Relaxed structures from a DFT study of N on S's site in WS2 (P63/mmc)

They can include metastable forms and reference structures, such as a clean host or a free molecule. Learned potentials proposed many of the starting structures, and made any amorphous part.

A periodic cell (NS35W18, charge -1), relaxed in r2SCAN+rVV10:
54
Lattice="9.5115 0 0 4.7557 8.2372 0 0 0 12.4942" pbc="T T T"
S 1.591 0.913 1.563
S 4.759 0.914 1.565
S 7.927 0.913 1.563
S 3.173 3.66 1.564
S 6.344 3.66 1.565
S 9.515 3.662 1.563
S 4.759 6.405 1.565
S 7.929 6.405 1.565
S 11.101 6.405 1.565
W 3.168 1.823 3.124
W 6.339 1.824 3.124
W 9.509 1.824 3.119
W 4.753 4.569 3.124
W 7.925 4.569 3.124
W 11.094 4.569 3.124
W 6.339 7.316 3.124
W 9.51 7.315 3.123
W 12.679 7.316 3.124
S 1.586 0.915 4.683
S 4.759 0.913 4.683
S 7.933 0.916 4.683
S 3.173 3.658 4.684
S 6.345 3.659 4.683
S 9.516 3.655 4.683
S 4.759 6.406 4.683
S 7.93 6.405 4.683
S 11.1 6.405 4.683
S 3.13 1.821 7.788
S 6.38 1.824 7.787
S 7.955 4.537 7.792
S 11.068 4.54 7.788
S 4.753 4.571 7.784
S 9.512 7.319 7.776
S 6.323 7.36 7.792
S 12.699 7.354 7.788
N 9.508 1.825 8.303
W 4.763 0.906 9.334
W 3.172 3.661 9.339
W 6.348 3.663 9.341
W 4.763 6.408 9.342
W 7.937 6.411 9.335
W 11.094 6.414 9.335
W 1.506 0.966 9.365
W 8.007 0.96 9.363
W 9.518 3.562 9.366
S 3.165 1.816 10.888
S 6.343 1.818 10.889
S 4.753 4.57 10.898
S 7.94 4.569 10.891
S 11.084 4.572 10.889
S 6.345 7.332 10.891
S 9.512 7.319 10.888
S 12.676 7.325 10.89
S 9.505 1.822 11.046

A periodic cell (NS35W18, charge +1), relaxed in r2SCAN+rVV10:
54
Lattice="9.5115 0 0 4.7557 8.2372 0 0 0 12.4942" pbc="T T T"
S 1.584 0.916 1.605
S 4.75 0.92 1.605
S 7.919 0.917 1.603
S 3.167 3.664 1.605
S 6.335 3.664 1.604
S 9.507 3.667 1.602
S 4.752 6.409 1.607
S 7.92 6.412 1.606
S 11.092 6.411 1.604
W 3.158 1.83 3.165
W 6.33 1.83 3.162
W 9.499 1.829 3.156
W 4.744 4.574 3.166
W 7.914 4.574 3.162
W 11.085 4.575 3.161
W 6.328 7.322 3.166
W 9.5 7.321 3.163
W 12.67 7.321 3.163
S 1.579 0.927 4.715
S 4.752 0.923 4.716
S 7.923 0.924 4.714
S 3.163 3.668 4.717
S 6.338 3.665 4.717
S 9.506 3.665 4.714
S 4.748 6.415 4.718
S 7.922 6.412 4.715
S 11.092 6.412 4.715
S 4.761 4.569 7.748
S 3.138 1.822 7.767
S 6.381 1.826 7.762
S 7.954 4.534 7.765
S 11.079 4.536 7.767
S 6.328 7.347 7.765
S 9.514 7.313 7.753
S 12.707 7.343 7.762
N 9.514 1.822 8.325
W 4.771 0.923 9.297
W 1.522 0.958 9.328
W 8.016 0.958 9.318
W 9.525 3.573 9.333
W 3.185 3.664 9.303
W 6.352 3.666 9.303
W 4.771 6.401 9.304
W 7.938 6.406 9.299
W 11.116 6.406 9.297
S 3.171 1.822 10.849
S 6.351 1.822 10.846
S 9.516 7.316 10.84
S 12.689 7.322 10.848
S 4.762 4.571 10.866
S 7.939 4.569 10.854
S 11.096 4.57 10.851
S 6.349 7.324 10.854
S 9.517 1.822 11.021

A periodic cell (NS35W18, atomic moments summing to 0.9 μB), relaxed in r2SCAN+rVV10:
54
Lattice="9.5115 0 0 4.7557 8.2372 0 0 0 12.4942" pbc="T T T"
S 1.592 0.911 1.567
S 4.759 0.914 1.569
S 7.926 0.911 1.567
S 3.174 3.659 1.569
S 6.344 3.659 1.569
S 9.515 3.662 1.567
S 4.759 6.404 1.569
S 7.93 6.405 1.569
S 11.101 6.405 1.569
W 3.167 1.824 3.127
W 6.339 1.824 3.127
W 9.509 1.823 3.12
W 4.753 4.569 3.129
W 7.924 4.569 3.127
W 11.094 4.569 3.127
W 6.338 7.315 3.127
W 9.509 7.315 3.127
W 12.679 7.316 3.127
S 1.585 0.917 4.682
S 4.759 0.915 4.684
S 7.933 0.916 4.682
S 3.172 3.66 4.685
S 6.346 3.659 4.685
S 9.515 3.656 4.683
S 4.759 6.407 4.685
S 7.93 6.405 4.684
S 11.1 6.405 4.684
S 3.13 1.823 7.79
S 6.375 1.827 7.788
S 7.948 4.537 7.791
S 11.071 4.539 7.791
S 4.754 4.571 7.777
S 9.509 7.316 7.777
S 12.699 7.348 7.789
S 6.321 7.354 7.791
N 9.509 1.825 8.336
W 4.763 0.918 9.329
W 3.175 3.662 9.333
W 6.346 3.665 9.335
W 4.763 6.405 9.335
W 7.932 6.409 9.33
W 11.104 6.409 9.33
W 1.515 0.961 9.361
W 8.004 0.958 9.355
W 9.517 3.574 9.363
S 3.166 1.821 10.882
S 6.343 1.822 10.881
S 4.754 4.571 10.895
S 7.934 4.57 10.886
S 11.089 4.571 10.883
S 6.343 7.326 10.886
S 9.509 7.317 10.875
S 12.679 7.322 10.882
S 9.507 1.824 11.046

A periodic cell (NS75W38, atomic moments summing to 0.9 μB), relaxed in r2SCAN+rVV10:
114
Lattice="-11.0967 -8.2372 0 -12.6819 5.4914 0 -6.341 0 -12.4942" pbc="T T T"
S -15.853 -7.322 -10.939
S -23.779 -4.574 -10.93
S -20.608 -4.576 -10.935
S -17.438 -4.575 -10.939
S -14.268 -4.577 -10.936
S -25.365 -1.831 -10.935
S -22.194 -1.831 -10.936
S -19.023 -1.831 -10.937
S -15.853 -1.831 -10.936
S -12.683 -1.83 -10.936
S -9.512 -1.829 -10.937
S -23.78 0.915 -10.937
S -20.609 0.915 -10.937
S -17.438 0.916 -10.936
S -14.269 0.915 -10.931
S -11.095 0.915 -10.931
S -7.928 0.916 -10.938
S -19.024 3.662 -10.937
S -15.853 3.662 -10.935
W -17.438 -6.406 -9.379
W -14.269 -6.407 -9.374
W -25.365 -3.66 -9.371
W -22.191 -3.66 -9.371
W -19.021 -3.661 -9.374
W -15.854 -3.662 -9.374
W -12.683 -3.661 -9.374
W -23.779 -0.915 -9.375
W -20.608 -0.914 -9.375
W -17.438 -0.914 -9.374
W -14.268 -0.915 -9.372
W -11.096 -0.915 -9.372
W -7.926 -0.912 -9.374
W -22.193 1.832 -9.376
W -19.023 1.833 -9.375
W -15.853 1.832 -9.372
W -12.681 1.831 -9.372
W -9.509 1.832 -9.371
W -17.439 4.579 -9.374
S -15.858 -7.319 -7.812
S -20.606 -4.576 -7.811
S -17.438 -4.581 -7.812
S -14.269 -4.577 -7.813
S -11.098 -4.576 -7.815
S -25.366 -1.829 -7.813
S -22.194 -1.829 -7.813
S -19.023 -1.832 -7.813
S -15.854 -1.832 -7.813
S -12.683 -1.831 -7.813
S -9.511 -1.83 -7.813
S -20.609 0.916 -7.814
S -17.44 0.915 -7.814
S -14.268 0.915 -7.812
S -11.096 0.915 -7.812
S -7.922 0.918 -7.811
S -19.024 3.663 -7.813
S -15.856 3.663 -7.812
S -12.683 3.661 -7.811
S -14.316 -6.409 -4.7
S -11.105 -6.404 -4.717
S -22.191 -3.662 -4.716
S -18.996 -3.701 -4.7
S -15.88 -3.701 -4.7
S -12.687 -3.663 -4.717
S -9.507 -3.655 -4.718
S -20.606 -0.922 -4.717
S -17.438 -0.925 -4.715
S -14.27 -0.922 -4.719
S -11.09 -0.912 -4.716
S -7.907 -0.873 -4.701
S -4.777 -0.872 -4.701
S -19.022 1.835 -4.716
S -15.857 1.836 -4.718
S -12.676 1.833 -4.719
S -9.466 1.827 -4.701
S -14.276 4.583 -4.715
N -6.345 1.829 -4.15
W -12.692 -7.319 -3.155
W -20.606 -4.58 -3.15
W -11.099 -4.573 -3.159
W -7.924 -4.577 -3.159
W -22.197 -1.833 -3.159
W -19.023 -1.839 -3.156
W -15.856 -1.839 -3.156
W -12.682 -1.832 -3.158
W -9.508 -1.827 -3.156
W -6.343 -1.826 -3.151
W -17.441 0.913 -3.159
W -14.268 0.914 -3.162
W -11.093 0.916 -3.157
W -15.859 3.666 -3.157
W -12.684 3.663 -3.159
W -17.44 -4.666 -3.117
W -14.272 -4.579 -3.149
W -7.846 0.962 -3.12
W -4.837 0.96 -3.119
S -14.275 -6.41 -1.593
S -11.1 -6.403 -1.599
S -22.196 -3.659 -1.595
S -19.018 -3.665 -1.593
S -15.859 -3.664 -1.592
S -12.68 -3.658 -1.594
S -9.508 -3.66 -1.598
S -6.341 -3.663 -1.595
S -20.609 -0.919 -1.6
S -17.438 -0.918 -1.6
S -14.267 -0.916 -1.6
S -11.095 -0.913 -1.6
S -7.927 -0.906 -1.595
S -4.756 -0.907 -1.594
S -15.854 1.832 -1.601
S -12.682 1.832 -1.6
S -9.506 1.826 -1.596
S -14.27 4.578 -1.6
S -6.343 1.831 -1.433

A periodic cell (NS75W38, charge -1), relaxed in r2SCAN+rVV10:
114
Lattice="-11.0967 -8.2372 0 -12.6819 5.4914 0 -6.341 0 -12.4942" pbc="T T T"
S -15.852 -7.322 -10.937
S -23.779 -4.575 -10.931
S -20.608 -4.577 -10.934
S -17.438 -4.576 -10.937
S -14.268 -4.577 -10.935
S -25.365 -1.831 -10.934
S -22.194 -1.832 -10.935
S -19.023 -1.832 -10.935
S -15.852 -1.831 -10.935
S -12.683 -1.83 -10.935
S -9.512 -1.83 -10.935
S -23.78 0.915 -10.936
S -20.608 0.915 -10.936
S -17.437 0.916 -10.935
S -14.269 0.915 -10.931
S -11.095 0.914 -10.931
S -7.928 0.915 -10.936
S -19.023 3.662 -10.935
S -15.852 3.661 -10.935
W -17.438 -6.407 -9.377
W -14.269 -6.407 -9.373
W -25.364 -3.661 -9.372
W -22.193 -3.662 -9.372
W -19.022 -3.663 -9.373
W -15.854 -3.662 -9.373
W -12.683 -3.661 -9.374
W -23.779 -0.916 -9.374
W -20.608 -0.916 -9.374
W -17.438 -0.916 -9.374
W -14.268 -0.916 -9.372
W -11.097 -0.916 -9.372
W -7.926 -0.914 -9.373
W -22.194 1.83 -9.375
W -19.023 1.831 -9.374
W -15.853 1.831 -9.372
W -12.682 1.83 -9.372
W -9.51 1.83 -9.371
W -17.438 4.577 -9.374
S -15.857 -7.32 -7.811
S -20.606 -4.577 -7.811
S -17.438 -4.581 -7.811
S -14.269 -4.577 -7.812
S -11.097 -4.576 -7.813
S -25.365 -1.83 -7.812
S -22.193 -1.83 -7.812
S -19.023 -1.832 -7.813
S -15.854 -1.832 -7.812
S -12.683 -1.831 -7.811
S -9.511 -1.831 -7.812
S -20.608 0.915 -7.814
S -17.439 0.915 -7.813
S -14.268 0.915 -7.811
S -11.096 0.915 -7.81
S -7.921 0.917 -7.81
S -19.023 3.662 -7.813
S -15.854 3.662 -7.811
S -12.682 3.661 -7.81
S -14.326 -6.413 -4.695
S -11.107 -6.407 -4.711
S -22.182 -3.667 -4.708
S -18.989 -3.708 -4.695
S -15.889 -3.707 -4.695
S -12.695 -3.667 -4.708
S -9.507 -3.652 -4.711
S -20.603 -0.924 -4.711
S -17.44 -0.92 -4.708
S -14.276 -0.923 -4.712
S -11.093 -0.914 -4.709
S -7.904 -0.863 -4.695
S -4.78 -0.861 -4.695
S -19.024 1.844 -4.708
S -15.858 1.842 -4.713
S -12.672 1.829 -4.713
S -9.455 1.824 -4.696
S -14.271 4.58 -4.709
N -6.343 1.83 -4.177
W -11.098 -4.574 -3.152
W -7.924 -4.577 -3.152
W -22.195 -1.832 -3.152
W -12.685 -1.833 -3.152
W -17.439 0.919 -3.152
W -14.268 0.916 -3.156
W -12.679 3.661 -3.152
W -12.693 -7.323 -3.148
W -17.438 -4.677 -3.108
W -20.6 -4.581 -3.14
W -14.277 -4.581 -3.14
W -19.017 -1.839 -3.148
W -15.862 -1.837 -3.149
W -9.509 -1.821 -3.148
W -6.341 -1.821 -3.14
W -11.088 0.912 -3.149
W -7.84 0.966 -3.11
W -4.844 0.967 -3.109
W -15.855 3.673 -3.149
S -14.279 -6.414 -1.581
S -11.102 -6.406 -1.593
S -22.192 -3.662 -1.588
S -19.012 -3.667 -1.581
S -15.865 -3.666 -1.581
S -12.685 -3.662 -1.588
S -9.509 -3.658 -1.593
S -6.342 -3.658 -1.588
S -20.607 -0.92 -1.593
S -17.439 -0.913 -1.591
S -14.273 -0.917 -1.594
S -11.1 -0.917 -1.592
S -7.928 -0.902 -1.581
S -4.755 -0.902 -1.582
S -15.853 1.836 -1.594
S -12.679 1.828 -1.594
S -9.502 1.822 -1.582
S -14.266 4.576 -1.592
S -6.343 1.83 -1.421

A periodic cell (NS35W18, net moment 1 μB), relaxed in HSE06:
54
Lattice="9.5115 0 0 4.7557 8.2372 0 0 0 12.4942" pbc="T T T"
S 1.591 0.91 1.578
S 4.758 0.913 1.579
S 7.925 0.91 1.577
S 3.173 3.658 1.579
S 6.343 3.658 1.579
S 9.514 3.661 1.577
S 4.758 6.403 1.58
S 7.929 6.404 1.579
S 11.099 6.404 1.579
W 3.168 1.824 3.127
W 6.339 1.824 3.127
W 9.509 1.824 3.12
W 4.753 4.569 3.129
W 7.924 4.569 3.127
W 11.094 4.569 3.127
W 6.339 7.315 3.127
W 9.509 7.315 3.127
W 12.679 7.316 3.127
S 1.584 0.916 4.672
S 4.758 0.914 4.674
S 7.932 0.915 4.672
S 3.171 3.659 4.675
S 6.344 3.658 4.675
S 9.514 3.655 4.673
S 4.757 6.406 4.675
S 7.928 6.405 4.674
S 11.099 6.405 4.674
S 3.132 1.824 7.801
S 6.377 1.827 7.798
S 7.95 4.538 7.801
S 11.073 4.54 7.801
S 4.755 4.572 7.787
S 9.51 7.317 7.788
S 12.701 7.35 7.799
S 6.323 7.354 7.801
N 9.51 1.826 8.346
W 4.763 0.918 9.329
W 3.175 3.662 9.333
W 6.346 3.665 9.335
W 4.763 6.405 9.335
W 7.932 6.409 9.33
W 11.104 6.409 9.33
W 1.514 0.961 9.361
W 8.004 0.958 9.355
W 9.517 3.574 9.363
S 3.167 1.822 10.872
S 6.344 1.823 10.871
S 4.755 4.572 10.885
S 7.935 4.571 10.876
S 11.09 4.572 10.873
S 6.344 7.327 10.875
S 9.511 7.318 10.865
S 12.681 7.324 10.872
S 9.508 1.825 11.036

A periodic cell (NS35W18, charge -1), relaxed in HSE06:
54
Lattice="9.5115 0 0 4.7557 8.2372 0 0 0 12.4942" pbc="T T T"
S 1.589 0.912 1.573
S 4.758 0.913 1.575
S 7.926 0.912 1.573
S 3.172 3.659 1.575
S 6.343 3.659 1.575
S 9.513 3.661 1.573
S 4.758 6.404 1.575
S 7.928 6.404 1.575
S 11.099 6.404 1.575
W 3.168 1.823 3.124
W 6.339 1.824 3.124
W 9.509 1.824 3.119
W 4.753 4.569 3.124
W 7.925 4.569 3.124
W 11.094 4.569 3.124
W 6.339 7.316 3.124
W 9.51 7.315 3.123
W 12.68 7.316 3.124
S 1.585 0.914 4.673
S 4.758 0.912 4.673
S 7.932 0.915 4.672
S 3.172 3.658 4.674
S 6.344 3.658 4.673
S 9.514 3.654 4.673
S 4.758 6.405 4.673
S 7.928 6.404 4.673
S 11.099 6.404 4.673
S 3.131 1.822 7.798
S 6.382 1.825 7.797
S 7.956 4.538 7.802
S 11.069 4.541 7.798
S 4.755 4.572 7.794
S 9.513 7.319 7.786
S 6.325 7.361 7.802
S 12.701 7.355 7.798
N 9.509 1.826 8.313
W 4.763 0.906 9.334
W 3.172 3.661 9.339
W 6.348 3.663 9.341
W 4.763 6.408 9.342
W 7.936 6.411 9.335
W 11.094 6.414 9.335
W 1.506 0.966 9.365
W 8.006 0.96 9.363
W 9.517 3.562 9.366
S 3.166 1.817 10.878
S 6.344 1.819 10.879
S 4.755 4.571 10.888
S 7.942 4.57 10.881
S 11.085 4.573 10.879
S 6.347 7.333 10.881
S 9.513 7.32 10.878
S 12.677 7.326 10.88
S 9.507 1.823 11.036

A periodic cell (NS35W18, net moment 1 μB), relaxed in DD-RSH-CAM:
54
Lattice="9.5115 0 0 4.7557 8.2372 0 0 0 12.4942" pbc="T T T"
S 1.591 0.911 1.576
S 4.758 0.914 1.576
S 7.925 0.911 1.576
S 3.173 3.659 1.576
S 6.344 3.659 1.576
S 9.514 3.662 1.576
S 4.758 6.404 1.577
S 7.929 6.405 1.576
S 11.1 6.405 1.576
W 3.168 1.824 3.128
W 6.339 1.824 3.128
W 9.509 1.824 3.122
W 4.753 4.569 3.128
W 7.925 4.569 3.127
W 11.094 4.569 3.127
W 6.339 7.316 3.128
W 9.509 7.315 3.127
W 12.68 7.316 3.128
S 1.584 0.916 4.677
S 4.759 0.914 4.677
S 7.933 0.916 4.677
S 3.172 3.659 4.678
S 6.345 3.658 4.678
S 9.514 3.655 4.677
S 4.758 6.406 4.678
S 7.929 6.405 4.677
S 11.099 6.405 4.677
S 3.129 1.824 7.796
S 6.378 1.828 7.793
S 7.949 4.537 7.797
S 11.072 4.538 7.797
S 4.754 4.572 7.784
S 9.51 7.317 7.783
S 6.321 7.355 7.796
S 12.701 7.35 7.794
N 9.509 1.825 8.353
W 4.762 0.919 9.328
W 3.175 3.662 9.333
W 6.345 3.665 9.334
W 4.763 6.405 9.334
W 7.933 6.409 9.329
W 11.104 6.408 9.328
W 1.51 0.962 9.362
W 8.009 0.961 9.354
W 9.516 3.569 9.364
S 3.166 1.821 10.873
S 6.345 1.822 10.872
S 4.755 4.571 10.887
S 7.935 4.571 10.878
S 11.09 4.571 10.875
S 6.344 7.327 10.877
S 9.511 7.317 10.866
S 12.68 7.324 10.873
S 9.508 1.824 11.041

A periodic cell (NS35W18, charge -1), relaxed in DD-RSH-CAM:
54
Lattice="9.5115 0 0 4.7557 8.2372 0 0 0 12.4942" pbc="T T T"
S 1.59 0.912 1.572
S 4.758 0.914 1.572
S 7.926 0.912 1.572
S 3.172 3.659 1.572
S 6.344 3.659 1.572
S 9.514 3.661 1.572
S 4.758 6.405 1.572
S 7.928 6.405 1.573
S 11.1 6.405 1.572
W 3.168 1.824 3.124
W 6.339 1.824 3.124
W 9.51 1.824 3.12
W 4.753 4.57 3.123
W 7.925 4.569 3.124
W 11.094 4.569 3.124
W 6.339 7.316 3.124
W 9.51 7.315 3.123
W 12.68 7.316 3.124
S 1.585 0.915 4.676
S 4.758 0.912 4.675
S 7.933 0.915 4.675
S 3.172 3.658 4.675
S 6.344 3.658 4.675
S 9.515 3.655 4.675
S 4.758 6.405 4.674
S 7.929 6.404 4.674
S 11.099 6.404 4.675
S 3.128 1.821 7.794
S 6.383 1.825 7.794
S 7.956 4.536 7.798
S 11.068 4.539 7.795
S 4.754 4.572 7.792
S 9.512 7.319 7.782
S 6.323 7.362 7.799
S 12.701 7.357 7.795
N 9.509 1.826 8.315
W 4.762 0.903 9.334
W 3.171 3.66 9.339
W 6.349 3.663 9.341
W 4.762 6.409 9.342
W 7.938 6.412 9.334
W 11.092 6.415 9.335
W 1.501 0.968 9.366
W 8.011 0.963 9.365
W 9.517 3.557 9.367
S 3.165 1.817 10.88
S 6.345 1.818 10.881
S 4.754 4.57 10.89
S 7.942 4.57 10.883
S 11.084 4.572 10.881
S 6.346 7.333 10.883
S 9.513 7.319 10.881
S 12.676 7.327 10.882
S 9.507 1.822 11.042
